Relaxed structures: Fe3Co2Ni

Films of Fe3Co2Ni with (11-20) faces were cut to different thicknesses. Each has the bulk's composition, and bare surfaces. The in-plane lattice was held at the bulk's, and all atoms relaxed.

Fe3Co2Ni (P3m1), spin-polarized, not the ground state, relaxed in r2SCAN (doubtful):
{"group": "P3m1", "cell": {"a": 2.572, "c": 11.986}, "sites": [["Co", "1c", "2/3", "1/3", 0.3335], ["Co", "1c", "2/3", "1/3", 0.8324], ["Fe", "1a", 0, 0, 0.4992], ["Fe", "1b", "1/3", "2/3", 0.1657], ["Fe", "1b", "1/3", "2/3", 0.6694], ["Ni", "1a", 0, 0, 0.9998]]}

The (11-20) surface of Fe3Co2Ni (P3m1), 3.7 Å film, spin-polarized, not the ground state, relaxed in PBEsol:
18
Lattice="12.0332 0 0 0 4.2314 0 0 0 15.4464" pbc="T T F"
Fe 3.98 0.494 6.454
Fe 10.023 0.743 6.542
Fe 6.031 2.38 6.47
Ni 0.032 2.035 6.575
Co 2.027 3.346 6.612
Co 7.998 3.706 6.615
Fe 5.955 0.239 7.723
Co 2.026 1.199 7.723
Co 7.993 1.598 7.723
Fe 4.039 2.623 7.723
Fe 10.051 2.845 7.723
Ni 0.004 4.169 7.723
Co 2.027 3.346 8.835
Co 7.998 3.706 8.831
Fe 10.023 0.743 8.904
Ni 0.032 2.035 8.871
Fe 3.98 0.494 8.992
Fe 6.031 2.38 8.976

The (11-20) surface of Fe3Co2Ni (P3m1), 3.7 Å film, spin-polarized, not the ground state, relaxed in r2SCAN:
18
Lattice="11.9869 0 0 0 4.4549 0 0 0 15.4464" pbc="T T F"
Fe 3.987 0.732 6.475
Fe 9.969 0.71 6.517
Fe 6.005 2.372 6.464
Ni 0.021 2.175 6.597
Co 1.982 3.604 6.621
Co 7.988 3.763 6.618
Ni 11.956 0.005 7.723
Fe 5.991 0.127 7.723
Co 2.047 1.321 7.723
Co 7.978 1.559 7.723
Fe 3.996 2.965 7.723
Fe 10.016 2.951 7.723
Ni 0.021 2.175 8.849
Co 1.982 3.604 8.825
Co 7.988 3.763 8.828
Fe 9.969 0.71 8.929
Fe 3.987 0.732 8.972
Fe 6.005 2.372 8.982

The (11-20) surface of Fe3Co2Ni (P3m1), 4.9 Å film, spin-polarized, not the ground state, relaxed in PBEsol:
24
Lattice="12.0332 0 0 0 4.2314 0 0 0 16.6696" pbc="T T F"
Fe 4.01 0.457 6.389
Fe 6.023 2.378 6.384
Fe 10.002 0.739 6.475
Ni 0.018 2.058 6.616
Co 2.016 3.387 6.649
Co 8.014 3.685 6.651
Fe 4.037 2.592 7.646
Ni 12.019 4.188 7.644
Fe 5.986 0.241 7.655
Co 2.036 1.249 7.671
Co 7.997 1.583 7.651
Fe 10.041 2.833 7.692
Fe 4.037 0.476 9.024
Fe 10.041 0.718 8.978
Ni 12.019 2.072 9.025
Fe 5.986 2.356 9.014
Co 2.036 3.365 8.998
Co 7.997 3.699 9.018
Co 2.016 1.271 10.021
Co 8.014 1.569 10.019
Ni 0.018 4.173 10.053
Fe 10.002 2.855 10.195
Fe 6.023 0.262 10.286
Fe 4.01 2.573 10.28

The (11-20) surface of Fe3Co2Ni (P3m1), 4.9 Å film, spin-polarized, not the ground state, relaxed in r2SCAN:
24
Lattice="11.9869 0 0 0 4.4549 0 0 0 16.6696" pbc="T T F"
Fe 6.053 2.424 6.335
Fe 9.934 0.749 6.415
Fe 3.956 0.75 6.393
Co 1.995 3.538 6.644
Ni 0.019 2.137 6.68
Co 8 3.795 6.676
Fe 5.998 0.201 7.625
Co 7.981 1.6 7.624
Fe 4.04 2.958 7.619
Ni 11.926 4.398 7.581
Co 2.024 1.231 7.673
Fe 9.995 2.948 7.67
Fe 9.995 0.72 9
Fe 5.998 2.428 9.045
Co 2.024 3.458 8.996
Co 7.981 3.828 9.046
Fe 4.04 0.731 9.05
Ni 11.926 2.17 9.089
Co 1.995 1.311 10.026
Co 8 1.567 9.993
Ni 0.019 4.365 9.99
Fe 6.053 0.197 10.335
Fe 3.956 2.978 10.277
Fe 9.934 2.977 10.255

The (11-20) surface of Fe3Co2Ni (P3m1), 6.1 Å film, spin-polarized, not the ground state, relaxed in PBEsol:
30
Lattice="12.0332 0 0 0 4.2314 0 0 0 17.8928" pbc="T T F"
Fe 3.98 0.495 6.334
Fe 6.055 2.339 6.341
Fe 10.018 0.73 6.455
Ni 0.017 2.067 6.586
Co 2.019 3.412 6.626
Co 8.008 3.669 6.613
Fe 5.971 0.22 7.614
Fe 4.05 2.609 7.606
Co 2.022 1.268 7.679
Co 8.004 1.558 7.668
Fe 10.032 2.826 7.656
Ni 12.017 4.199 7.677
Fe 4.006 0.512 8.946
Fe 10.029 0.715 8.946
Ni 0.008 2.067 8.946
Fe 6.03 2.326 8.946
Co 2.037 3.384 8.946
Co 7.988 3.686 8.946
Co 2.022 1.268 10.214
Co 8.004 1.558 10.225
Fe 10.032 2.826 10.237
Ni 12.017 4.199 10.216
Fe 5.971 0.22 10.279
Fe 4.05 2.609 10.286
Ni 0.017 2.067 11.306
Co 2.019 3.412 11.267
Co 8.008 3.669 11.28
Fe 10.018 0.73 11.438
Fe 3.98 0.495 11.559
Fe 6.055 2.339 11.552

The (11-20) surface of Fe3Co2Ni (P3m1), 6.1 Å film, spin-polarized, not the ground state, relaxed in r2SCAN:
30
Lattice="11.9869 0 0 0 4.4549 0 0 0 17.8928" pbc="T T F"
Fe 3.898 0.75 6.33
Fe 6.035 2.404 6.29
Fe 9.96 0.724 6.435
Ni 0 2.122 6.622
Co 2.02 3.534 6.633
Co 7.971 3.791 6.665
Fe 5.943 0.204 7.573
Co 2.021 1.293 7.63
Co 7.986 1.593 7.625
Fe 4.071 2.939 7.595
Fe 10.008 2.949 7.641
Ni 11.96 4.39 7.679
Fe 3.971 0.747 8.946
Fe 9.988 0.729 8.946
Ni 0.021 2.152 8.946
Fe 6.069 2.397 8.946
Co 2.053 3.548 8.946
Co 7.961 3.862 8.946
Ni 11.96 4.39 10.214
Fe 5.943 0.204 10.32
Co 2.021 1.293 10.262
Co 7.986 1.593 10.268
Fe 4.071 2.939 10.298
Fe 10.008 2.949 10.251
Co 7.971 3.791 11.228
Ni 0 2.122 11.271
Co 2.02 3.534 11.26
Fe 9.96 0.724 11.458
Fe 3.898 0.75 11.562
Fe 6.035 2.404 11.603

The (11-20) surface of Fe3Co2Ni (P3m1), 7.3 Å film, spin-polarized, not the ground state, relaxed in PBEsol:
36
Lattice="12.0332 0 0 0 4.2314 0 0 0 19.116" pbc="T T F"
Fe 3.983 0.481 6.311
Fe 6.048 2.323 6.315
Fe 10.027 0.737 6.429
Ni 0.023 2.072 6.585
Co 2.002 3.437 6.628
Co 8.021 3.66 6.624
Fe 5.979 0.204 7.576
Co 8.008 1.549 7.627
Fe 4.035 2.599 7.567
Fe 10.045 2.834 7.643
Co 2.022 1.288 7.664
Ni 12.018 4.206 7.679
Fe 4.017 0.497 8.91
Fe 10.01 0.73 8.905
Fe 6.025 2.315 8.895
Ni 12.029 2.075 8.966
Co 2.02 3.406 8.958
Co 8.001 3.67 8.965
Ni 12.029 4.19 10.15
Fe 6.025 0.199 10.221
Co 2.02 1.29 10.158
Co 8.001 1.554 10.151
Fe 4.017 2.612 10.206
Fe 10.01 2.846 10.211
Ni 12.018 2.091 11.437
Fe 4.035 0.484 11.549
Fe 10.045 0.718 11.473
Fe 5.979 2.32 11.54
Co 2.022 3.403 11.452
Co 8.008 3.665 11.489
Co 2.002 1.321 12.488
Co 8.021 1.544 12.492
Ni 0.023 4.188 12.531
Fe 10.027 2.853 12.687
Fe 6.048 0.207 12.801
Fe 3.983 2.596 12.805

The (11-20) surface of Fe3Co2Ni (P3m1), 7.3 Å film, spin-polarized, not the ground state, relaxed in r2SCAN:
36
Lattice="11.9869 0 0 0 4.4549 0 0 0 19.116" pbc="T T F"
Fe 5.938 2.341 6.204
Fe 3.848 0.751 6.264
Fe 9.881 0.679 6.448
Ni 11.965 2.083 6.631
Co 1.974 3.517 6.58
Co 7.891 3.643 6.648
Fe 5.943 0.197 7.498
Fe 4.03 2.977 7.532
Co 2.025 1.301 7.622
Co 7.964 1.531 7.602
Fe 10.01 2.924 7.626
Ni 11.958 4.372 7.648
Fe 4.038 0.823 8.915
Fe 10.069 0.782 8.931
Fe 6.104 2.483 8.887
Co 2.082 3.62 8.899
Ni 0.081 2.185 8.98
Co 8.076 3.886 8.954
Ni 0.081 4.412 10.136
Fe 6.104 0.255 10.229
Co 2.082 1.392 10.217
Co 8.076 1.658 10.162
Fe 10.069 3.009 10.185
Fe 4.038 3.051 10.201
Fe 10.01 0.697 11.49
Ni 11.958 2.144 11.468
Co 2.025 3.529 11.494
Co 7.964 3.758 11.514
Fe 4.03 0.75 11.584
Fe 5.943 2.425 11.618
Co 1.974 1.289 12.536
Co 7.891 1.415 12.468
Ni 11.965 4.311 12.485
Fe 9.881 2.906 12.668
Fe 5.938 0.113 12.912
Fe 3.848 2.978 12.852
